Orthorhombic YTaIr2Sb2 from first principles

This crystal was modelled from YNbIr2Sb2 (Pmn21) by replacing Nb by Ta.

We optimised the atoms and lattice with plane-wave HSE06 in VASP, keeping the symmetry. For comparison we relaxed it with r2SCAN (VASP) and the machine-learned potential PET-MAD-S 1.6.

Computing times, on virtual CPUs of a shared Intel Xeon server
Method | k-points | One run
HSE06 (VASP) | 4×2×3 | 20 min on 16 CPUs
r2SCAN (VASP) | 6×3×4 | 4.9 min on 2 CPUs
r2SCAN+rVV10 (VASP) | 6×3×4 | 10 min on 1 CPU
mBEEF (VASP) | 6×3×4 | 8.6 min on 1 CPU
r2SCAN0 (VASP) | 3×2×2 | 7.4 min on 8 CPUs
PET-MAD-S 1.6 | n/a | under 1 s on 1 CPU
One run is the wall time to compute the 12-atom cell from scratch, at fixed geometry with those k-points, plus any analysis of its bands, orbitals and charges, which differs between methods. Semilocal runs correct the energies, forces and stresses of HSE06 (VASP) for a coarse k-mesh, and a single run's time leaves them out.

Spin-orbit coupling is left out of the properties listed below, though the crystal holds Ir and Sb. The HSE06 k-mesh is coarse, which can put its gap about 0.05 eV off.

The crystal is orthorhombic (Pmn21). Its primitive cell in extended XYZ format, in Å:
12
Lattice="4.4718 0 0 0 8.9869 0 0 0 6.3263" pbc="T T T"
Y 0 1.115 6.325
Y 2.236 7.872 3.162
Ta 0 5.566 6.249
Ta 2.236 3.421 3.085
Sb 0 1.153 3.19
Sb 2.236 7.834 0.027
Sb 0 5.632 3.036
Sb 2.236 3.354 6.2
Ir 0 3.512 4.593
Ir 2.236 5.475 1.43
Ir 0 7.638 4.856
Ir 2.236 1.349 1.693

Band gap (eV): HSE06 gives 1.48, r2SCAN gives 1.04
Formation energy (eV/atom): HSE06 gives −0.999, r2SCAN gives −0.894, PET-MAD-S 1.6 gives −0.837
Volume per atom (Å³): HSE06 gives 21.19, r2SCAN gives 21.51, PET-MAD-S 1.6 gives 21.64
Bulk modulus (GPa): PET-MAD-S 1.6 gives 124
Harmonic-mean electron mass (m_e): r2SCAN gives 0.713

In HSE06 the gap is indirect. r2SCAN0 typically makes a semiconductor's gap 0.7 eV too wide. The hybrid r2SCAN0 in the program VASP disagrees on the band gap, giving 2.35 eV.

At 0 K, PET-MAD-S 1.6 finds no imaginary vibration in a supercell of 48 atoms.